Relaxed structures: Cu4O3

In Cu4O3, one O atom in 12 (site 1 of 2) was replaced by C, As or Br. All runs used one cell of 28 atoms, in which the atoms and the lattice relaxed.

C substituting for O (site 1 of 2) in Cu4O3 (I41/amd), 1 in 12, spin-polarized, relaxed in r2SCAN:
{"group": "C222", "cell": {"a": 8.208, "b": 9.807, "c": 8.23}, "sites": [["C", "2a", 0, 0, 0], ["Cu", "8l", 0.1254, 0.3748, 0.376], ["Cu", "8l", 0.1254, 0.1203, 0.1265], ["Cu", "8l", 0.1256, 0.1262, 0.6273], ["Cu", "8l", 0.1264, 0.3678, 0.8755], ["O", "2c", 0, 0.5, 0.5], ["O", "4g", 0, 0.2535, 0], ["O", "4h", 0, 0.2368, 0.5], ["O", "4k", 0.25, 0.25, 0.2518], ["O", "8l", 0.2478, 0.4859, 0.7526]]}

As substituting for O (site 1 of 2) in Cu4O3 (I41/amd), 1 in 12, spin-polarized, relaxed in r2SCAN:
{"group": "C222", "cell": {"a": 8.386, "b": 9.957, "c": 8.448}, "sites": [["As", "2a", 0, 0, 0], ["Cu", "8l", 0.1228, 0.1224, 0.6265], ["Cu", "8l", 0.1255, 0.3765, 0.3882], ["Cu", "8l", 0.1274, 0.3804, 0.8764], ["Cu", "8l", 0.1323, 0.1433, 0.1457], ["O", "2c", 0, 0.5, 0.5], ["O", "4g", 0, 0.2701, 0], ["O", "4h", 0, 0.2329, 0.5], ["O", "4k", 0.25, 0.25, 0.2836], ["O", "8l", 0.2488, 0.4895, 0.7463]]}

Br substituting for O (site 1 of 2) in Cu4O3 (I41/amd), 1 in 12, spin-polarized, relaxed in r2SCAN:
28
Lattice="-2.8745 -2.8709 -4.8446 -3.0715 -3.0736 5.0827 -6.1014 6.0994 -0.0037" pbc="T T T"
Cu -2.936 -1.412 -3.642
Cu -5.794 -1.371 -3.484
Cu -9.216 1.702 -3.368
O -2.998 -2.811 -2.454
Br -5.82 2.94 -2.425
O -5.853 -0.117 -2.061
Cu -7.397 0.193 -1.19
Cu -4.535 -2.868 -1.097
Cu -4.387 -0.016 -1.03
Cu -7.727 3.174 -1.042
O -8.975 0.555 -0.277
O -2.866 0.054 -0.011
Cu -4.712 2.919 -0.014
O -2.871 2.863 0.002
O -3.122 -2.829 0.121
O -6.007 -3.088 0.254
Cu -8.88 -1.241 0.25
O -6.509 3.015 0.512
Cu -5.935 -1.569 1.275
Cu -3.083 -1.416 1.34
Cu -9.132 1.773 1.277
Cu -6.145 1.438 1.429
O -5.828 -0.102 2.303
O -3.089 0.012 2.544
O -3.143 -2.952 2.696
Cu -7.658 3.262 3.603
Cu -4.577 -0.161 3.727
Cu -4.542 -3.017 3.885
